Monoclinic ScGaCl6 from first principles

This crystal was derived from InAlCl6 (C2) by replacing Al by Ga, then replacing In by Sc.

Structure relaxed by HSE06+D3 in the program VASP. Also run on that structure: G0W0@HSE06 (VASP). Relaxed separately: r2SCAN+D3(BJ) (VASP) and the machine-learned potential PET-MAD-S 1.6+D3(BJ).

Computing times, on virtual CPUs of a shared AMD EPYC server
Method | k-points | One run
HSE06+D3 (VASP) | 2×2×2 | 13 min on 1 CPU
r2SCAN+D3(BJ) (VASP) | 5×5×4 | 3.5 min on 1 CPU
r2SCAN (VASP) | 5×5×4 | 4 min on 1 CPU
TM (VASP) | 5×5×4 | 5.1 min on 1 CPU
DD-r2SCANH (VASP) | 3×3×3 | 6.6 min on 8 CPUs
G0W0@HSE06 (VASP) | 3×3×2 | 25 min on 16 CPUs
evGW@r2SCAN (VASP) | 3×3×2 | 17 min on 16 CPUs
HSE06+BSE (VASP) | 5×5×4 | 15 min on 16 CPUs
PET-MAD-S 1.6+D3(BJ) | n/a | under 1 s on 1 CPU
One run is the wall time to compute the 8-atom cell from scratch, at fixed geometry with those k-points, plus any analysis of its bands, orbitals and charges, which differs between methods. One run of DD-r2SCANH (VASP) leaves out the run for its permittivity. Semilocal runs correct the energies, forces and stresses of HSE06+D3 (VASP) for a coarse k-mesh, and a single run's time leaves them out. The time of a method with +BSE in its name includes its semilocal bands and screening, but not the run whose gap it borrows.

The G0W0@HSE06 gap is rough, as its basis and k-mesh aren't fully converged. Optical values are for the mean permittivity over polarisations, from direct transitions, broadened by 0.1 eV or more, and lack excitons, local fields and phonons. They have a k-mesh of their own (8×8×6), which can leave them a few per cent off. For G0W0@HSE06 they come from the transitions of r2SCAN+D3(BJ), all moved by the difference between the direct gaps, which can jump by a few tenths of an eV where that gap changes its k-point or its bands. For HSE06+D3 they come from its own bands, often on a coarser mesh. The onset of absorption is not the band gap. In tests on known crystals, it was typically 23% too low in PBEsol and 8% too low in r2SCAN, but 9% too high with the hybrid HSE06. In tests on transparent crystals, the index at 589 nm was typically 11% too high in PBEsol and 6% too high in r2SCAN, and 3 or 4% off with the hybrid HSE06. HSE06+D3 (VASP): In tests on layered crystals, this functional mostly had a layer's own lattice within 1%, but put the layers 2 to 3% too far apart. The HSE06+D3 k-mesh is coarse, which can put its gap about 0.1 eV off.

The crystal is monoclinic, C2 (No. 5), with a = 6.244 Å, b = 10.810 Å, c = 6.404 Å, β = 108.5°. Its sites are Ga 2a (0, 0.6671, 0); Cl 4c (0.213, 0.8264, 0.229), 4c (0.264, 0.1575, 0.225), 4c (0.243, 0.5169, 0.227); Sc 2a (0, 0.9999, 0). Sc has 6 Cl at 2.49 Å; Ga has 6 Cl at 2.37 to 2.38 Å.

At 0 K, rev-vdW-DF2 in the program VASP finds no imaginary vibration at the zone centre.

Property | HSE06+D3 | G0W0@HSE06 | r2SCAN+D3(BJ) | PET-MAD-S 1.6+D3(BJ)
Band gap (eV) | 4.79 | 6.51 | 3.74 | n/a
Formation energy (eV/atom) | n/a | n/a | −1.895 | −1.937
Volume per atom (Å³) | 25.61 | n/a | 24.36 | 24.33
Onset of strong absorption (10 per μm), in eV | 5.04 | 6.72 | 4.03 | n/a
Reflectance at 589 nm (%) | 8.7 | 7.7 | 10.9 | n/a
Refractive index at 589 nm | 1.84 | 1.77 | 1.99 | n/a

In HSE06+D3 the gap is indirect; the valence edge is mainly Cl p; the conduction edge is mainly Sc d and Ga s. evGW@r2SCAN tends to overestimate gaps. The self-consistent evGW@r2SCAN in the program VASP gives a band gap of 7.38 eV. Excitons were added by the Bethe-Salpeter equation (HSE06+BSE, in VASP), on r2SCAN bands moved rigidly to the gap of HSE06+D3. In tests, such excitons' binding energies lay 10 to 90% above those of published calculations. The ions are held still. In a polar crystal their screening weakens the real binding, at times severalfold if it is well under 1 eV. The equation's k-mesh and limited bands can put its refractive index 5% off, or 10% near the absorption edge. HSE06's gap is often 1 to 3 eV too narrow in a wide-gap crystal, and about 1 eV in a thin film, which puts the excitons too low by as much, and an index up to 15% too high. In HSE06+BSE, the lowest direct exciton's binding energy is 1.41 eV, the lowest bright exciton's energy is 3.58 eV, the onset of strong absorption is 3.47 eV and the mean refractive index at 589 nm is 1.99. The binding energy counts from the smallest direct gap, and that exciton is dark or weak.